Orthorhombic PdNi6CuIn4 from first principles

This crystal was derived from PdNi6AuIn4 (Pmm2; itself made from NiIn by substitution) by replacing Au by Cu.

How was it computed?
The geometry is from PBE (420 eV cutoff) under symmetry constraints. Values from the machine-learned potential PET-OMat-S and r2SCAN follow a separate relaxation.

Computing times, on virtual CPUs of a shared Intel Xeon (Granite Rapids) server
Method | k-points | One run
PBE | 8×7×4 | 1.7 min on 4 CPUs
r2SCAN | 8×7×4 | 3 min on 2 CPUs
PET-OMat-S | n/a | under 1 s on 1 CPU
One run is the wall time to compute the 12-atom cell from scratch, at fixed geometry with those k-points, plus any analysis of its bands, orbitals and charges, which differs between methods.

A machine-learned potential finds that this structure, once disturbed, distorts and gains at least 10 meV per atom. The density of states is a broadened average over interpolated bands, and can be 20% or more from the value at the Fermi level itself. The properties listed below are for a state with no moment on Ni. The k-mesh alone can make changes of about 3% in the density of states, so its trend here is hardly resolved.

Where are the atoms?
{"space_group": "Pmm2 (No. 25)", "abc_angstrom": [4.333, 5.182, 8.825], "angles": [90, 90, 90], "sites": [["Ni", "1b", 0, 0.5, 0.9905], ["Ni", "2g", 0, 0.2357, 0.7469], ["Ni", "1a", 0, 0, 0.5124], ["Ni", "2g", 0, 0.2508, 0.2559], ["Pd", "1b", 0, 0.5, 0.5055], ["In", "1d", 0.5, 0.5, 0.7831], ["In", "1a", 0, 0, 0.0029], ["In", "1d", 0.5, 0.5, 0.1643], ["In", "1c", 0.5, 0, 0.3616], ["Cu", "1c", 0.5, 0, 0.674]]}

What is known of its stability?
At 0 K, PET-OMat-S finds it unstable, with imaginary vibration at the zone centre (down to 29i cm⁻¹).

What does the calculation predict?
Property | PBE | PET-OMat-S | r2SCAN
Formation energy (eV/atom) | −0.026 | −0.039 | −0.029
Volume per atom (Å³) | 16.51 | 16.39 | 15.90
Density of states within 0.4 eV of E_F (states/eV per atom) | 0.72 | n/a | 0.65

It has no band gap in PBE, and the states at the Fermi level are mainly Ni d.